Magnetic moments of Ni3CuAl (P213)

The starting structure is that of Cu4Al (P213), with the Cu on one of its sites replaced by Ni.

VASP relaxed the atoms and the lattice in PBE, with PBE PAW potentials (Al, Ni_pv, Cu), a 520 eV cutoff, Gaussian smearing of 0.1 eV and 4×4×4 k-points along the computed cell's own vectors. The spins are collinear and spin–orbit coupling is left out, so no moment has an orbital part. An atom's moment is the part within a sphere round it, so the atoms' moments needn't add up to the cell's.

Computing times, on virtual CPUs of a shared server
Method | k-points | Work | Runs | Total CPU time
PBE (VASP) | 4×4×4 | 1 cell of 20 atoms, relaxed | 4 | 3.6 h
A total includes any relaxation, mostly from another method's geometry, and further runs for band edges, spin states, other properties or references, whose cells and meshes can differ.

The PBE formation energy is against the pure elements, each relaxed by the same method, and has no fitted corrections. In a test on known compounds, such values lay typically 0.05 eV per atom from measured enthalpies, and over 0.18 in one case of ten. It doesn't show whether the crystal is stable against other compounds.

Property | Method and value
Net spin moment of the 20-atom cell | PBE gives 0.00 μB
Formation energy | PBE gives −0.202 eV/atom
Volume | PBE gives 11.64 Å³ per atom

In PBE the state given has no atom with a moment of 0.1 μB or more, and no gap or one of under 0.1 eV. Its spins started with sizes of 1.5 μB on Ni. The crystal was first relaxed from a start with parallel spins, and two other patterns of signs were then tried at that geometry. Both ended with much the same moments as the first. An order that wasn't tried may lie lower. The relaxation kept the symmetry of the atoms and their starting spins. Any distortions of under 0.02 Å were then averaged out.

The crystal is cubic (P213). Its 20-atom cell in fractional coordinates:
a, b, c = 6.152, 6.152, 6.152 Å; α, β, γ = 90°, 90°, 90°
Al 0.447 0.947 0.553
Al 0.947 0.553 0.447
Al 0.553 0.447 0.947
Al 0.053 0.053 0.053
Ni 0.056 0.8764 0.6942
Ni 0.3058 0.556 0.6236
Ni 0.3764 0.8058 0.944
Ni 0.556 0.6236 0.3058
Ni 0.8058 0.944 0.3764
Ni 0.8764 0.6942 0.056
Ni 0.944 0.3764 0.8058
Ni 0.6942 0.056 0.8764
Ni 0.6236 0.3058 0.556
Ni 0.444 0.1236 0.1942
Ni 0.1942 0.444 0.1236
Ni 0.1236 0.1942 0.444
Cu 0.8014 0.3014 0.1986
Cu 0.3014 0.1986 0.8014
Cu 0.1986 0.8014 0.3014
Cu 0.6986 0.6986 0.6986

Spin moments in μB, in the same order of atoms:
PBE: 0.00 0.00 0.00 0.00 0.00 0.00 0.00 0.00 0.00 0.00 0.00 0.00 0.00 0.00 0.00 0.00 0.00 0.00 0.00 0.00